Trigonal NiTlSbO4 from first principles

The starting structure is that of NaNiAsO4 (R-3), with Na replaced by Tl, and As replaced by Sb.

VASP relaxed the atoms and the lattice in PBE+U, with PBE PAW potentials (O, Ni_pv, Sb, Tl_d), a 520 eV cutoff, Gaussian smearing of 0.05 eV, U = 6.2 eV on Ni d and 5×5×5 k-points along the computed cell's own vectors. r2SCAN was run once at that geometry, with no U, from the same starting spins. The spins are collinear and spin–orbit coupling is left out, so no moment has an orbital part. An atom's moment is the part within a sphere round it, so the atoms' moments needn't add up to the cell's. In a test, such moments on V to Ni lay typically 0.2 to 0.4 μB from measured ordered moments. In a test, a search of spin orders like the one below ended with antiparallel spins for three in four known antiferromagnets, and with parallel ones for seven in eight ferromagnets.

Computing times, on virtual CPUs of a shared Intel Xeon server
Method | k-points | Work | Runs | Total CPU time
PBE+U (VASP) | 5×5×5 | 1 cell of 14 atoms, relaxed | 7 | 5.2 h
r2SCAN (VASP) | 5×5×5 | 1 cell of 14 atoms, fixed geometry | 1 | 42 min
A total includes any relaxation, mostly from another method's geometry, and further runs for band edges, spin states, other properties or references, whose cells and meshes can differ.

The PBE+U formation energy is against the pure elements, each relaxed by the same method but with no U on Ni. It includes the fitted corrections of Wang et al. (2021) that the Materials Project uses: −0.687 eV for each O and −2.541 eV for each Ni. In a test on known compounds, such values lay typically 0.05 eV per atom from measured enthalpies, and over 0.18 in one case of ten. It doesn't show whether the crystal is stable against other compounds.

Property | Method and value
Net spin moment of the 14-atom cell | PBE+U gives 0.00 μB, r2SCAN gives 0.00 μB
Formation energy | PBE+U gives −1.441 eV/atom
Volume | PBE+U gives 17.41 Å³ per atom

In PBE+U the state given has antiparallel spins that cancel, and a gap at the computed k-points. Its spins started with sizes of 3 μB on Ni. The crystal was first relaxed from a start with parallel spins, and two other patterns of signs were then tried at that geometry. The lower lay 3 meV per atom of Ni below the first state, so it was relaxed in its turn and is the one given. The first had parallel spins, with a net moment of 4.00 μB for this cell. So small a difference leaves the true order open. The relaxation kept the symmetry of the atoms and their starting spins. Any distortions of under 0.02 Å were then averaged out.

The crystal is trigonal (R-3). Its 14-atom cell in POSCAR format:
NiTlSbO4
1.0
2.6245 4.5457 0
-2.6245 4.5457 0
0 -3.0305 10.2129
O Ni Sb Tl
8 2 2 2
Direct
0.1205 0.1205 0.3615
0.8795 0.8795 0.6385
0.3894 0.6924 0.1165
0.6106 0.3076 0.8835
0.6924 0.0346 0.1165
0.0346 0.3894 0.1165
0.9654 0.6106 0.8835
0.3076 0.9654 0.8835
0.6658 0.6658 0.9973
0.3342 0.3342 0.0027
0.0585 0.0585 0.1756
0.9415 0.9415 0.8244
0.7908 0.7908 0.3724
0.2092 0.2092 0.6276

Spin moments in μB, in the same order of atoms:
PBE+U: 0.00 0.00 0.00 0.00 0.00 0.00 0.00 0.00 1.79 −1.79 0.00 0.00 0.00 0.00
r2SCAN: 0.00 0.00 0.00 0.00 0.00 0.00 0.00 0.00 1.67 −1.67 0.00 0.00 0.00 0.00